Crystal record: Co2NiPd2Si10 (Immm)

Co2NiPd2Si10 was derived from Co2Ni3Si10 (Immm; itself made from NiSi2 by substitution) by replacing 66.7% of the Ni by Pd in an ordered pattern.

Method
We optimised the atoms and lattice with plane-wave r2SCAN in VASP, keeping the symmetry. For comparison we relaxed it with PBEsol (VASP) and the machine-learned potential PET-OMat-S.

Computing times, on virtual CPUs of a shared Intel Xeon server
Method | k-points | One run
r2SCAN (VASP) | 8×8×8 | 4 min on 16 CPUs
PBEsol (VASP) | 8×8×8 | 2.1 min on 6 CPUs
revTPSS (VASP) | 8×8×8 | 7 min on 8 CPUs
PET-OMat-S | n/a | under 1 s on 1 CPU
One run is the wall time to compute the 15-atom cell from scratch, at fixed geometry with those k-points, plus any analysis of its bands, orbitals and charges, which differs between methods.

The properties listed below are for a state with no moment on Co or Ni. The density of states is a broadened average over interpolated bands, and can be 20% or more from the value at the Fermi level itself.

Structure
data_Co2NiPd2Si10
_symmetry_space_group_name_H-M 'Immm'
_symmetry_Int_Tables_number 71
_cell_length_a 3.835
_cell_length_b 5.64
_cell_length_c 19.161
_cell_angle_alpha 90
_cell_angle_beta 90
_cell_angle_gamma 90
loop_
_atom_site_label
_atom_site_fract_x
_atom_site_fract_y
_atom_site_fract_z
Si1 0 0.2647 0.2945
Si2 0 0.2281 0.103
Si3 0.5 0.232 0
Co1 0 0 0.2011
Pd1 0 0 0.3993
Ni1 0 0 0

Properties
Formation energy (eV/atom): r2SCAN gives −0.315, PBEsol gives −0.453, PET-OMat-S gives −0.342
Volume per atom (Å³): r2SCAN gives 13.81, PBEsol gives 13.79, PET-OMat-S gives 14.14
Bulk modulus (GPa): PET-OMat-S gives 143
Density of states within 0.4 eV of E_F (states/eV per atom): r2SCAN gives 0.19, PBEsol gives 0.21

It has no band gap in r2SCAN.

Stability
At 0 K, PET-OMat-S finds no imaginary vibration in a supercell of 60 atoms. Its r2SCAN energy of mixing from Co2Ni3Si10 and Co2Pd3Si10 in the Immm structure is +7 meV/atom.